Relaxed structures: LaGaO3

In LaGaO3, one O atom in 24 (site 1 of 2) was replaced by C or Ge. All runs used one cell of 40 atoms, in which the atoms and the lattice relaxed.

C substituting for O (site 1 of 2) in LaGaO3 (Pnma), 1 in 24, spin-polarized, relaxed in HSE06:
40
Lattice="-5.5475 0 5.5322 5.5402 0 5.5249 -5.5439 7.8033 0.0036" pbc="T T T"
O -4.006 4.215 1.22
O -6.752 7.494 1.54
O -2.686 1.955 2.343
La -5.374 5.852 2.639
Ga -2.766 0.011 2.769
Ga 2.764 0.007 2.769
La -0.17 1.975 2.797
Ga -2.78 3.895 2.773
O -2.904 5.852 3.189
O 1.236 0.379 3.963
O -4.307 3.522 3.967
O 1.212 3.608 3.992
O 3.985 0.287 4.318
O -1.573 0.36 4.287
O -1.559 3.614 4.322
O -0.053 5.852 5.139
C -5.549 5.852 5.221
Ga -0.016 0.043 5.505
La 2.603 1.941 5.485
La -2.941 1.961 5.489
Ga -5.56 3.858 5.509
Ga -0.008 3.891 5.517
La -8.224 5.852 5.58
La -2.589 5.852 5.58
O 0.062 1.947 5.931
O -5.482 1.954 5.935
O -3.972 4.191 6.78
O -9.553 7.49 6.753
O -3.972 7.514 6.78
O -6.792 4.21 7.102
O -1.212 4.211 7.065
O -6.792 7.495 7.102
O -2.69 1.947 7.871
La -0.174 1.926 8.326
Ga -2.77 3.891 8.297
La -5.372 5.852 8.254
O -2.819 5.852 8.717
O 1.209 0.293 9.52
O -1.576 3.542 9.816
Ga -0.012 0.01 11.046

C substituting for O (site 1 of 2) in LaGaO3 (Pnma), 1 in 24, spin-polarized, relaxed in PBEsol:
40
Lattice="-5.5348 0 5.5257 5.5292 0 5.5201 -5.532 7.7829 0.0028" pbc="T T T"
O -3.993 4.211 1.214
O -6.734 7.468 1.543
O -2.682 1.949 2.331
La -5.364 5.837 2.654
Ga -2.759 0.008 2.766
Ga 2.756 0.005 2.766
La -0.173 1.971 2.793
Ga -2.776 3.886 2.769
O -2.898 5.837 3.192
O 1.23 0.384 3.953
O -4.302 3.507 3.956
O 1.206 3.593 3.98
O 3.971 0.294 4.318
O -1.572 0.363 4.286
O -1.561 3.597 4.321
O -0.054 5.837 5.121
C -5.528 5.837 5.219
Ga -0.015 0.035 5.498
La 2.593 1.937 5.478
La -2.939 1.955 5.481
Ga -5.547 3.856 5.501
Ga -0.007 3.883 5.512
La -8.19 5.837 5.578
La -2.582 5.837 5.572
O 0.062 1.94 5.931
O -5.47 1.951 5.934
O -9.528 7.464 6.739
O -3.959 4.187 6.766
O -3.959 7.487 6.766
O -6.772 4.205 7.099
O -1.204 4.206 7.063
O -6.772 7.47 7.099
O -2.684 1.943 7.854
La -5.354 5.837 8.243
La -0.176 1.921 8.316
Ga -2.762 3.883 8.289
O -2.809 5.837 8.715
O 1.204 0.299 9.503
O -1.575 3.528 9.809
Ga -0.01 0.008 11.035

C substituting for O (site 1 of 2) in LaGaO3 (Pnma), 1 in 24, spin-polarized, relaxed in r2SCAN:
40
Lattice="-5.5377 0 5.5471 5.5359 0 5.5453 -5.5368 7.8036 0.0009" pbc="T T T"
O -4.023 4.2 1.245
O -6.767 7.504 1.519
O -2.698 1.954 2.363
La -5.403 5.853 2.659
Ga -2.762 0.011 2.777
Ga 2.761 0.006 2.778
La -0.132 1.976 2.799
Ga -2.776 3.896 2.779
O -2.883 5.853 3.183
O 1.26 0.369 3.999
O -4.277 3.533 4
O 1.238 3.621 4.028
O -1.544 0.35 4.276
O 4.008 0.271 4.31
O -1.529 3.63 4.311
C -5.534 5.853 5.247
O -0.031 5.853 5.172
Ga -0.011 0.038 5.523
La 2.638 1.942 5.511
La -2.898 1.96 5.512
Ga -5.548 3.864 5.523
Ga -0.004 3.89 5.537
La -8.244 5.853 5.584
La -2.611 5.853 5.592
O 0.044 1.947 5.935
O -5.493 1.955 5.936
O -3.989 4.177 6.821
O -9.561 7.506 6.792
O -3.989 7.529 6.821
O -6.802 4.198 7.099
O -1.232 4.201 7.064
O -6.802 7.508 7.099
O -2.699 1.948 7.909
La -0.133 1.926 8.345
Ga -2.762 3.891 8.323
La -5.401 5.853 8.288
O -2.795 5.853 8.725
O 1.237 0.281 9.574
O -1.545 3.552 9.822
Ga -0.005 0.012 11.083

C substituting for O (site 1 of 2) in LaGaO3 (Pnma), 1 in 24, spin-polarized, relaxed in r2SCAN+rVV10:
40
Lattice="-5.5127 0 5.5354 5.5128 0 5.5355 -5.5127 7.7752 0" pbc="T T T"
O -4.019 4.18 1.257
O -6.754 7.479 1.501
O -2.694 1.947 2.361
La -5.397 5.831 2.659
Ga -2.749 0.01 2.771
Ga 2.749 0.006 2.773
La -0.114 1.969 2.791
Ga -2.763 3.882 2.773
O -2.861 5.831 3.173
O 1.269 0.366 4.006
O -4.244 3.521 4.006
O 1.25 3.611 4.034
O -1.521 0.347 4.254
O 4.006 0.266 4.287
O -1.507 3.622 4.287
C -5.508 5.831 5.234
O -0.022 5.831 5.166
Ga -0.009 0.039 5.512
La 2.645 1.936 5.504
La -2.868 1.952 5.504
Ga -5.521 3.849 5.512
Ga -0.002 3.876 5.527
La -8.221 5.831 5.569
La -2.613 5.831 5.579
O -5.477 1.945 5.92
O 0.036 1.942 5.92
O -3.988 4.158 6.82
O -9.532 7.483 6.792
O -3.988 7.505 6.82
O -1.241 4.184 7.037
O -6.785 4.179 7.068
O -6.785 7.484 7.068
O -2.694 1.941 7.897
La -0.114 1.918 8.326
Ga -2.749 3.877 8.306
La -5.395 5.831 8.275
O -2.773 5.831 8.703
O 1.25 0.276 9.57
O -1.521 3.541 9.789
Ga -0.002 0.011 11.062

Ge substituting for O (site 1 of 2) in LaGaO3 (Pnma), 1 in 24, relaxed in HSE06:
40
Lattice="-6.7634 -0.0352 6.2821 5.6911 0.0942 5.1902 -6.144 7.4554 0.5914" pbc="T T T"
O -1.64 3.669 1.929
O -7.069 7.251 2.251
O -3.152 1.694 2.828
Ga -3.303 3.57 3.113
La -5.572 5.633 3.195
La -0.79 1.615 3.297
O -3.15 5.602 3.281
O 1.345 0.348 3.639
O 0.739 3.37 3.719
O 4.112 0.354 4.134
O -4.885 3.459 4.183
O -2.04 3.531 4.748
O -2.5 0.044 4.852
La 2.158 1.742 5.522
O -0.275 5.704 5.459
O -0.31 1.705 5.918
La -4.062 2.053 5.917
Ga -0.5 3.651 5.916
La -2.889 5.726 6.084
O -6.526 2.024 6.312
Ge -5.977 5.423 6.253
Ga -6.718 0.118 6.36
Ga -7.471 3.616 6.578
O 1.289 3.893 6.609
La -10.055 5.574 6.618
Ga -7.235 7.458 6.759
O -4.628 4.346 7.154
O -4.22 7.145 7.263
O -1.5 4.12 7.456
O -2.153 0.091 7.717
O -11.064 7.372 7.73
O -3.726 2.159 8.331
Ga -3.878 0.266 8.805
La -1.333 2.186 8.963
Ga -4.459 3.79 9.029
Ga -4.301 7.491 9.094
O 0.311 0.537 9.538
La -7.328 5.545 9.456
O -4.756 5.638 9.547
O -3.215 3.524 10.567

Ge substituting for O (site 1 of 2) in LaGaO3 (Pnma), 1 in 24, relaxed in PBEsol:
40
Lattice="-6.6794 -0.0243 6.2021 5.6744 0.0627 5.1821 -6.1211 7.4725 0.5396" pbc="T T T"
O -4.345 3.858 1.394
O -1.604 3.696 1.927
O -7.071 7.244 2.186
O -3.151 1.683 2.721
Ga -3.282 3.572 3.074
La -5.551 5.631 3.099
La -0.785 1.605 3.245
O -3.118 5.62 3.292
O 1.291 0.344 3.626
O 0.739 3.361 3.783
O 4.072 0.357 4.149
O -4.885 3.446 4.131
O -2.067 3.475 4.707
O -2.469 0.099 4.771
O -0.282 5.676 5.394
La 2.182 1.724 5.456
Ga -0.446 3.643 5.808
O -0.262 1.712 5.884
La -3.992 2.054 5.861
La -2.836 5.689 5.988
Ge -5.837 5.498 6.154
Ga -6.628 0.129 6.261
O -6.429 2.036 6.273
Ga -7.327 3.666 6.494
La -9.894 5.597 6.517
Ga -7.163 7.482 6.628
O -4.538 4.307 7.081
O -4.271 7.092 7.131
O -1.469 4.093 7.375
O -2.114 0.068 7.643
O -10.972 7.35 7.61
O -3.68 2.133 8.263
Ga -3.817 0.237 8.739
La -1.286 2.183 8.881
Ga -4.38 3.781 8.949
Ga -4.271 7.482 8.972
La -7.212 5.586 9.317
O 0.304 0.487 9.49
O -4.689 5.633 9.454
O -3.102 3.526 10.456

Ge substituting for O (site 1 of 2) in LaGaO3 (Pnma), 1 in 24, relaxed in r2SCAN:
40
Lattice="-6.7092 -0.0366 6.248 5.685 0.0924 5.2046 -6.1148 7.4892 0.5651" pbc="T T T"
O -1.63 3.689 1.913
O -7.056 7.294 2.2
O -3.15 1.703 2.823
Ga -3.281 3.591 3.1
La -5.57 5.656 3.155
La -0.763 1.625 3.266
O -3.129 5.628 3.274
O 1.339 0.348 3.655
O 0.754 3.398 3.769
O 4.115 0.354 4.126
O -4.867 3.469 4.169
O -2.025 3.538 4.725
O -2.438 0.048 4.804
La 2.191 1.751 5.531
O -0.258 5.723 5.451
O -0.295 1.723 5.946
La -3.998 2.065 5.901
Ga -0.464 3.674 5.875
La -2.876 5.747 6.039
Ge -5.935 5.452 6.215
Ga -6.654 0.117 6.302
O -6.469 2.028 6.307
Ga -7.394 3.631 6.532
O 1.309 3.92 6.619
La -9.944 5.599 6.59
Ga -7.158 7.494 6.706
O -4.598 4.356 7.139
O -4.206 7.176 7.239
O -1.489 4.129 7.422
O -2.138 0.081 7.671
O -10.994 7.393 7.687
O -3.701 2.16 8.314
Ga -3.835 0.259 8.779
La -1.28 2.193 8.916
Ga -4.393 3.808 9.012
Ga -4.234 7.516 9.071
La -7.24 5.588 9.409
O 0.332 0.503 9.549
O -4.665 5.658 9.522
O -3.132 3.529 10.52

Ge substituting for O (site 1 of 2) in LaGaO3 (Pnma), 1 in 24, relaxed in r2SCAN+rVV10:
40
Lattice="-6.5901 -0.0371 6.1516 5.6664 0.0887 5.2127 -6.0488 7.5054 0.5102" pbc="T T T"
O -4.308 3.859 1.383
O -1.585 3.716 1.89
O -6.997 7.302 2.116
O -3.113 1.709 2.772
Ga -3.229 3.606 3.057
La -5.524 5.663 3.072
La -0.719 1.637 3.193
O -3.076 5.646 3.25
O 1.316 0.356 3.654
O 0.769 3.421 3.815
O 4.095 0.361 4.125
O -4.821 3.461 4.109
O -2.347 0.068 4.723
O -1.993 3.529 4.674
O -0.221 5.726 5.4
La 2.225 1.748 5.508
La -3.894 2.07 5.831
Ga -0.393 3.691 5.782
O -0.255 1.746 5.951
La -2.808 5.75 5.962
Ge -5.819 5.473 6.109
Ga -6.52 0.109 6.172
O -6.353 2.018 6.264
Ga -7.241 3.635 6.41
La -9.739 5.612 6.479
Ga -7.006 7.521 6.577
O -4.519 4.353 7.066
O -4.161 7.189 7.149
O -1.437 4.135 7.346
O -2.061 0.064 7.589
O -10.822 7.386 7.554
O -3.618 2.15 8.23
Ga -3.734 0.244 8.694
La -1.185 2.19 8.805
Ga -4.261 3.813 8.926
Ga -4.105 7.525 8.976
La -7.067 5.616 9.265
O -4.496 5.663 9.427
O 0.381 0.469 9.518
O -2.988 3.514 10.401
